Relaxed structures: In2SbBi

In In2SbBi, a fraction x of the In atoms was replaced by Al. Every composition used one cell of 8 atoms with 4 of these sites, and the atoms and the lattice relaxed.

In2SbBi (P4mm), relaxed in PBE+D3(BJ) (GPAW):
{"group": "P4mm", "cell": {"a": 4.855, "c": 4.814}, "sites": [["Bi", "1a", 0, 0, 0.6049], ["In", "2c", 0, 0.5, 0.0048], ["Sb", "1b", 0.5, 0.5, 0.3855]]}

AlInSbBi (Pmm2), relaxed in PBE+D3(BJ) (GPAW):
{"group": "Pmm2", "cell": {"a": 4.68, "b": 4.685, "c": 4.902}, "sites": [["Al", "1b", 0, 0.5, 0.9925], ["Bi", "1a", 0, 0, 0.3729], ["In", "1c", 0.5, 0, 0.9965], ["Sb", "1d", 0.5, 0.5, 0.6382]]}
